Relaxed structures: MgCd3S4

Superlattices of MgCd3S4 and MgCd3Se4 were built with (001) interfaces. Each has n planes of S and then n of Se, and n was varied. Each stands free: its atoms and lattice relaxed, so the two kinds of layer share one in-plane lattice. The two pure crystals are given unstrained, in the same structure.

MgCd3Se4 (P-43m), relaxed in PBE (VASP):
{"group": "P-43m", "cell": {"a": 6.148}, "sites": [["Cd", "3c", 0, 0.5, 0.5], ["Mg", "1a", 0, 0, 0], ["Se", "4e", 0.2443, 0.2443, 0.2443]]}
